Relaxed structures: Sr2ZrTiO6

In Sr2ZrTiO6, every Zr atom was replaced by Sn, Hf or Pb. Each began in the structure of Sr2ZrTiO6, and the atoms and the lattice relaxed within its symmetry.

Sr2ZrTiO6 (P4/mmm), unstable to distortion according to a learned potential, relaxed in AM05 (VASP):
{"group": "P4/mmm", "cell": {"a": 4.042, "c": 8.017}, "sites": [["O", "2e", 0, 0.5, 0.5], ["O", "2f", 0, 0.5, 0], ["O", "2h", 0.5, 0.5, 0.2385], ["Sr", "2g", 0, 0, 0.2359], ["Ti", "1c", 0.5, 0.5, 0], ["Zr", "1d", 0.5, 0.5, 0.5]]}

Sr2ZrTiO6 (P4/mmm), unstable to distortion according to a learned potential, relaxed in TPSS (VASP):
{"group": "P4/mmm", "cell": {"a": 4.065, "c": 8.071}, "sites": [["O", "2e", 0, 0.5, 0.5], ["O", "2f", 0, 0.5, 0], ["O", "2h", 0.5, 0.5, 0.2388], ["Sr", "2g", 0, 0, 0.2363], ["Ti", "1c", 0.5, 0.5, 0], ["Zr", "1d", 0.5, 0.5, 0.5]]}

Sr2SnTiO6 (P4/mmm), unstable to distortion according to a learned potential, relaxed in AM05 (VASP):
{"group": "P4/mmm", "cell": {"a": 3.998, "c": 7.961}, "sites": [["O", "2e", 0, 0.5, 0.5], ["O", "2f", 0, 0.5, 0], ["O", "2h", 0.5, 0.5, 0.2409], ["Sn", "1d", 0.5, 0.5, 0.5], ["Sr", "2g", 0, 0, 0.2396], ["Ti", "1c", 0.5, 0.5, 0]]}

Sr2SnTiO6 (P4/mmm), unstable to distortion according to a learned potential, relaxed in TPSS (VASP):
{"group": "P4/mmm", "cell": {"a": 4.016, "c": 8.005}, "sites": [["O", "2e", 0, 0.5, 0.5], ["O", "2f", 0, 0.5, 0], ["O", "2h", 0.5, 0.5, 0.2418], ["Sn", "1d", 0.5, 0.5, 0.5], ["Sr", "2g", 0, 0, 0.2405], ["Ti", "1c", 0.5, 0.5, 0]]}

Sr2HfTiO6 (P4/mmm), unstable to distortion according to a learned potential, relaxed in AM05 (VASP):
{"group": "P4/mmm", "cell": {"a": 4.021, "c": 7.975}, "sites": [["Hf", "1d", 0.5, 0.5, 0.5], ["O", "2e", 0, 0.5, 0.5], ["O", "2f", 0, 0.5, 0], ["O", "2h", 0.5, 0.5, 0.2405], ["Sr", "2g", 0, 0, 0.238], ["Ti", "1c", 0.5, 0.5, 0]]}

Sr2HfTiO6 (P4/mmm), unstable to distortion according to a learned potential, relaxed in TPSS (VASP):
{"group": "P4/mmm", "cell": {"a": 4.044, "c": 8.031}, "sites": [["Hf", "1d", 0.5, 0.5, 0.5], ["O", "2e", 0, 0.5, 0.5], ["O", "2f", 0, 0.5, 0], ["O", "2h", 0.5, 0.5, 0.2407], ["Sr", "2g", 0, 0, 0.2383], ["Ti", "1c", 0.5, 0.5, 0]]}

Sr2PbTiO6 (P4/mmm), unstable to distortion according to a learned potential, relaxed in AM05 (VASP):
{"group": "P4/mmm", "cell": {"a": 4.108, "c": 8.126}, "sites": [["O", "2e", 0, 0.5, 0.5], ["O", "2f", 0, 0.5, 0], ["O", "2h", 0.5, 0.5, 0.2321], ["Pb", "1d", 0.5, 0.5, 0.5], ["Sr", "2g", 0, 0, 0.2308], ["Ti", "1c", 0.5, 0.5, 0]]}

Sr2PbTiO6 (P4/mmm), unstable to distortion according to a learned potential, relaxed in TPSS (VASP):
{"group": "P4/mmm", "cell": {"a": 4.125, "c": 8.177}, "sites": [["O", "2e", 0, 0.5, 0.5], ["O", "2f", 0, 0.5, 0], ["O", "2h", 0.5, 0.5, 0.233], ["Pb", "1d", 0.5, 0.5, 0.5], ["Sr", "2g", 0, 0, 0.2319], ["Ti", "1c", 0.5, 0.5, 0]]}
